Relaxed structures: Co3NiSi8

In Co3NiSi8, one Si atom in 16 was replaced by Zn, Ga or As. All runs used one cell of 24 atoms, in which the atoms and the lattice relaxed.

Zn substituting for Si in Co3NiSi8 (Pm-3m), 1 in 16, relaxed in r2SCAN (VASP):
{"group": "R3m", "cell": {"a": 7.554, "c": 18.499}, "sites": [["Co", "9b", 0.1669, 0.3337, 0.8333], ["Co", "9b", 0.1716, 0.3431, 0.332], ["Ni", "3a", 0, 0, 0], ["Ni", "3a", 0, 0, 0.5034], ["Si", "3a", 0, 0, 0.1263], ["Si", "3a", 0, 0, 0.6265], ["Si", "3a", 0, 0, 0.8739], ["Si", "9b", 0.002, 0.501, 0.3756], ["Si", "9b", 0.0038, 0.5019, 0.8749], ["Si", "9b", 0.1682, 0.3364, 0.4577], ["Si", "9b", 0.1684, 0.3368, 0.958], ["Zn", "3a", 0, 0, 0.3753]]}

Zn substituting for Si in Co3NiSi8 (Pm-3m), 1 in 16, relaxed in PBEsol (VASP):
{"group": "R3m", "cell": {"a": 7.551, "c": 18.496}, "sites": [["Co", "9b", 0.1669, 0.3338, 0.8333], ["Co", "9b", 0.1716, 0.3432, 0.332], ["Ni", "3a", 0, 0, 0], ["Ni", "3a", 0, 0, 0.5034], ["Si", "3a", 0, 0, 0.1262], ["Si", "3a", 0, 0, 0.6263], ["Si", "3a", 0, 0, 0.8739], ["Si", "9b", 0.002, 0.501, 0.3756], ["Si", "9b", 0.0037, 0.5018, 0.875], ["Si", "9b", 0.1679, 0.3358, 0.4576], ["Si", "9b", 0.1687, 0.3374, 0.9582], ["Zn", "3a", 0, 0, 0.3753]]}

Ga substituting for Si in Co3NiSi8 (Pm-3m), 1 in 16, relaxed in r2SCAN (VASP):
{"group": "R3m", "cell": {"a": 7.556, "c": 18.493}, "sites": [["Co", "9b", 0.1668, 0.3337, 0.8333], ["Co", "9b", 0.1704, 0.3408, 0.3323], ["Ga", "3a", 0, 0, 0.3748], ["Ni", "3a", 0, 0, 0.0001], ["Ni", "3a", 0, 0, 0.5027], ["Si", "3a", 0, 0, 0.1262], ["Si", "3a", 0, 0, 0.6263], ["Si", "3a", 0, 0, 0.8739], ["Si", "9b", 0.0023, 0.5011, 0.3754], ["Si", "9b", 0.0034, 0.5017, 0.8751], ["Si", "9b", 0.1676, 0.3351, 0.9577], ["Si", "9b", 0.1687, 0.3374, 0.4581]]}

Ga substituting for Si in Co3NiSi8 (Pm-3m), 1 in 16, relaxed in PBEsol (VASP):
{"group": "R3m", "cell": {"a": 7.555, "c": 18.489}, "sites": [["Co", "9b", 0.1668, 0.3337, 0.8333], ["Co", "9b", 0.1704, 0.3408, 0.3323], ["Ga", "3a", 0, 0, 0.3748], ["Ni", "3a", 0, 0, 0.0001], ["Ni", "3a", 0, 0, 0.5027], ["Si", "3a", 0, 0, 0.1262], ["Si", "3a", 0, 0, 0.6263], ["Si", "3a", 0, 0, 0.8739], ["Si", "9b", 0.0023, 0.5012, 0.3754], ["Si", "9b", 0.0032, 0.5016, 0.8751], ["Si", "9b", 0.1677, 0.3354, 0.9578], ["Si", "9b", 0.1686, 0.3371, 0.4581]]}

As substituting for Si in Co3NiSi8 (Pm-3m), 1 in 16, relaxed in r2SCAN (VASP):
{"group": "R3m", "cell": {"a": 7.549, "c": 18.51}, "sites": [["As", "3a", 0, 0, 0.375], ["Co", "9b", 0.1669, 0.3338, 0.3332], ["Co", "9b", 0.167, 0.334, 0.833], ["Ni", "3a", 0, 0, 0.0001], ["Ni", "3a", 0, 0, 0.5015], ["Si", "3a", 0, 0, 0.1257], ["Si", "3a", 0, 0, 0.6265], ["Si", "3a", 0, 0, 0.8741], ["Si", "9b", 0.0023, 0.5011, 0.3753], ["Si", "9b", 0.0034, 0.5017, 0.8753], ["Si", "9b", 0.0036, 0.5018, 0.6229], ["Si", "9b", 0.1712, 0.3425, 0.4595]]}

As substituting for Si in Co3NiSi8 (Pm-3m), 1 in 16, relaxed in PBEsol (VASP):
{"group": "R3m", "cell": {"a": 7.552, "c": 18.52}, "sites": [["As", "3a", 0, 0, 0.3749], ["Co", "9b", 0.1671, 0.3341, 0.833], ["Co", "9b", 0.1672, 0.3344, 0.3331], ["Ni", "3a", 0, 0, 0.0002], ["Ni", "3a", 0, 0, 0.5017], ["Si", "3a", 0, 0, 0.1257], ["Si", "3a", 0, 0, 0.6265], ["Si", "3a", 0, 0, 0.8741], ["Si", "9b", 0.0024, 0.5012, 0.3753], ["Si", "9b", 0.0032, 0.5016, 0.6229], ["Si", "9b", 0.0034, 0.5017, 0.8753], ["Si", "9b", 0.1711, 0.3422, 0.4594]]}
